Relaxed structures: In3GaSbAs3

Biaxial strain was applied to In3GaSbAs3 in the (0001) plane. Positive strain is tensile. Indices refer to the conventional cell of the ordered crystal (R3m). The atoms and the rest of the lattice relaxed, so that the only stress is the imposed one.

In3GaSbAs3 (R3m), relaxed in r2SCAN+D3(BJ) (VASP):
{"group": "R3m", "cell": {"a": 4.306, "c": 42.113}, "sites": [["As", "3a", 0, 0, 0.249], ["As", "3a", 0, 0, 0.7488], ["As", "3a", 0, 0, 0.9989], ["Ga", "3a", 0, 0, 0.1909], ["In", "3a", 0, 0, 0.4364], ["In", "3a", 0, 0, 0.6863], ["In", "3a", 0, 0, 0.9364], ["Sb", "3a", 0, 0, 0.5033]]}

In3GaSbAs3 (R3m), -1% biaxial strain in the (0001) plane, relaxed in PBE (VASP):
{"group": "R3m", "cell": {"a": 4.341, "c": 43.096}, "sites": [["As", "3a", 0, 0, 0.0013], ["As", "3a", 0, 0, 0.2514], ["As", "3a", 0, 0, 0.7512], ["Ga", "3a", 0, 0, 0.8089], ["In", "3a", 0, 0, 0.0634], ["In", "3a", 0, 0, 0.3135], ["In", "3a", 0, 0, 0.5635], ["Sb", "3a", 0, 0, 0.4969]]}

In3GaSbAs3 (R3m), -1% biaxial strain in the (0001) plane, relaxed in LDA (CP2K):
{"group": "R3m", "cell": {"a": 4.239, "c": 42.106}, "sites": [["As", "3a", 0, 0, 0.2487], ["As", "3a", 0, 0, 0.7487], ["As", "3a", 0, 0, 0.9987], ["Ga", "3a", 0, 0, 0.1909], ["In", "3a", 0, 0, 0.4367], ["In", "3a", 0, 0, 0.6866], ["In", "3a", 0, 0, 0.9366], ["Sb", "3a", 0, 0, 0.5031]]}

In3GaSbAs3 (R3m), -0.5% biaxial strain in the (0001) plane, relaxed in PBE (VASP):
{"group": "R3m", "cell": {"a": 4.363, "c": 42.981}, "sites": [["As", "3a", 0, 0, 0.249], ["As", "3a", 0, 0, 0.7487], ["As", "3a", 0, 0, 0.9988], ["Ga", "3a", 0, 0, 0.191], ["In", "3a", 0, 0, 0.4364], ["In", "3a", 0, 0, 0.6864], ["In", "3a", 0, 0, 0.9365], ["Sb", "3a", 0, 0, 0.5032]]}

In3GaSbAs3 (R3m), -0.5% biaxial strain in the (0001) plane, relaxed in LDA (CP2K):
{"group": "R3m", "cell": {"a": 4.26, "c": 41.982}, "sites": [["As", "3a", 0, 0, 0.0012], ["As", "3a", 0, 0, 0.2512], ["As", "3a", 0, 0, 0.7511], ["Ga", "3a", 0, 0, 0.8092], ["In", "3a", 0, 0, 0.0635], ["In", "3a", 0, 0, 0.3136], ["In", "3a", 0, 0, 0.5634], ["Sb", "3a", 0, 0, 0.4968]]}

In3GaSbAs3 (R3m), +0.5% biaxial strain in the (0001) plane, relaxed in PBE (VASP):
{"group": "R3m", "cell": {"a": 4.407, "c": 42.756}, "sites": [["As", "3a", 0, 0, 0.001], ["As", "3a", 0, 0, 0.2511], ["As", "3a", 0, 0, 0.7508], ["Ga", "3a", 0, 0, 0.8091], ["In", "3a", 0, 0, 0.0636], ["In", "3a", 0, 0, 0.3138], ["In", "3a", 0, 0, 0.5638], ["Sb", "3a", 0, 0, 0.4966]]}

In3GaSbAs3 (R3m), +0.5% biaxial strain in the (0001) plane, relaxed in LDA (CP2K):
{"group": "R3m", "cell": {"a": 4.303, "c": 41.739}, "sites": [["As", "3a", 0, 0, 0.2491], ["As", "3a", 0, 0, 0.749], ["As", "3a", 0, 0, 0.999], ["Ga", "3a", 0, 0, 0.1907], ["In", "3a", 0, 0, 0.4363], ["In", "3a", 0, 0, 0.6862], ["In", "3a", 0, 0, 0.9363], ["Sb", "3a", 0, 0, 0.5034]]}

In3GaSbAs3 (R3m), +1% biaxial strain in the (0001) plane, relaxed in PBE (VASP):
{"group": "R3m", "cell": {"a": 4.429, "c": 42.646}, "sites": [["As", "3a", 0, 0, 0.2493], ["As", "3a", 0, 0, 0.749], ["As", "3a", 0, 0, 0.9991], ["Ga", "3a", 0, 0, 0.1908], ["In", "3a", 0, 0, 0.4361], ["In", "3a", 0, 0, 0.6861], ["In", "3a", 0, 0, 0.9363], ["Sb", "3a", 0, 0, 0.5034]]}

In3GaSbAs3 (R3m), +1% biaxial strain in the (0001) plane, relaxed in r2SCAN+D3(BJ) (VASP):
{"group": "R3m", "cell": {"a": 4.349, "c": 41.901}, "sites": [["As", "3a", 0, 0, 0.0009], ["As", "3a", 0, 0, 0.251], ["As", "3a", 0, 0, 0.7508], ["Ga", "3a", 0, 0, 0.8092], ["In", "3a", 0, 0, 0.0638], ["In", "3a", 0, 0, 0.3139], ["In", "3a", 0, 0, 0.5639], ["Sb", "3a", 0, 0, 0.4965]]}

In3GaSbAs3 (R3m), +1% biaxial strain in the (0001) plane, relaxed in LDA (CP2K):
{"group": "R3m", "cell": {"a": 4.324, "c": 41.613}, "sites": [["As", "3a", 0, 0, 0.2492], ["As", "3a", 0, 0, 0.7491], ["As", "3a", 0, 0, 0.9992], ["Ga", "3a", 0, 0, 0.1906], ["In", "3a", 0, 0, 0.4362], ["In", "3a", 0, 0, 0.6861], ["In", "3a", 0, 0, 0.9362], ["Sb", "3a", 0, 0, 0.5035]]}

In3GaSbAs3 (R3m), +1% biaxial strain in the (0001) plane, other dimensions held, relaxed in PBE (VASP):
{"group": "R3m", "cell": {"a": 4.429, "c": 42.867}, "sites": [["As", "3a", 0, 0, 0.2492], ["As", "3a", 0, 0, 0.7489], ["As", "3a", 0, 0, 0.9991], ["Ga", "3a", 0, 0, 0.1909], ["In", "3a", 0, 0, 0.4361], ["In", "3a", 0, 0, 0.6861], ["In", "3a", 0, 0, 0.9363], ["Sb", "3a", 0, 0, 0.5034]]}

In3GaSbAs3 (R3m), +1% biaxial strain in the (0001) plane, other dimensions held, relaxed in LDA (CP2K):
{"group": "R3m", "cell": {"a": 4.324, "c": 41.859}, "sites": [["As", "3a", 0, 0, 0.2491], ["As", "3a", 0, 0, 0.749], ["As", "3a", 0, 0, 0.9991], ["Ga", "3a", 0, 0, 0.1907], ["In", "3a", 0, 0, 0.4363], ["In", "3a", 0, 0, 0.6862], ["In", "3a", 0, 0, 0.9363], ["Sb", "3a", 0, 0, 0.5034]]}
